Dy3Mn6NiC2 (R-3m)

The starting structure is that of Ca3Ni7B2 (R-3m), with Ca replaced by Dy, the Ni on one of its sites replaced by Mn, and B replaced by C.

VASP relaxed the atoms and the lattice in PBE, with PBE PAW potentials (C, Mn_pv, Ni_pv, Dy_3), a 520 eV cutoff, Gaussian smearing of 0.1 eV and 6×6×6 k-points along the computed cell's own vectors. The spins are collinear and spin–orbit coupling is left out, so no moment has an orbital part. An atom's moment is the part within a sphere round it, so the atoms' moments needn't add up to the cell's. In a test, such moments on V to Ni lay typically 0.2 to 0.4 μB from measured ordered moments. In a test, a search of spin orders like the one below ended with antiparallel spins for three in four known antiferromagnets, and with parallel ones for seven in eight ferromagnets.

Computing times, on virtual CPUs of a shared Intel Xeon server
Method | k-points | Work | Runs | Total CPU time
PBE (VASP) | 6×6×6 | 1 cell of 12 atoms, relaxed | 6 | 13 h
A total includes any relaxation, mostly from another method's geometry, and further runs for band edges, spin states, other properties or references, whose cells and meshes can differ.

The 4f electrons of Dy are frozen in the core, as in Dy³⁺, so no computed moment includes theirs. By Hund's rules the free ion has 10 μB, from spin and orbit together, and a crystal's field can lower that. The PBE formation energy is against the pure elements, each relaxed by the same method, and has no fitted corrections. In a test on known compounds, such values lay typically 0.05 eV per atom from measured enthalpies, and over 0.18 in one case of ten. It doesn't show whether the crystal is stable against other compounds.

The crystal is trigonal (R-3m). Its 12-atom cell in extended XYZ format, in Å:
12
Lattice="5.2173 0 0 -2.6087 -4.5183 0 0 3.0122 -7.0909" pbc="T T T"
C 0 0 -3.575
C 2.609 -1.506 -3.516
Mn 1.285 -0.742 -2.176
Mn 2.609 -3.035 -2.176
Mn 3.933 -0.742 -2.176
Mn -1.324 -0.764 -4.915
Mn 0 1.529 -4.915
Mn 1.324 -0.764 -4.915
Ni 0 0 0
Dy 0 -3.012 -0.458
Dy 2.609 1.506 -6.633
Dy 2.609 1.506 -3.545

Spin moments in μB, without the 4f electrons of Dy, in the same order of atoms:
PBE: −0.12 −0.12 2.11 2.11 2.11 2.11 2.11 2.11 0.35 −0.24 −0.24 −0.06

Net spin moment of the 12-atom cell, without the 4f electrons of Dy: PBE gives 12.49 μB
Formation energy: PBE gives −0.105 eV/atom
Volume: PBE gives 13.93 Å³ per atom

In PBE the state given has parallel spins, and no gap or one of under 0.1 eV. Its spins started with sizes of 4 μB on Mn and 1.5 μB on Ni. The crystal was first relaxed from a start with parallel spins, and two other patterns of signs were then tried at that geometry. The first state is the one given. The nearest other had antiparallel spins that cancel, and lay 32 meV per atom of Mn above it. An order that wasn't tried may lie lower. The relaxation kept the symmetry of the atoms and their starting spins. Any distortions of under 0.02 Å were then averaged out.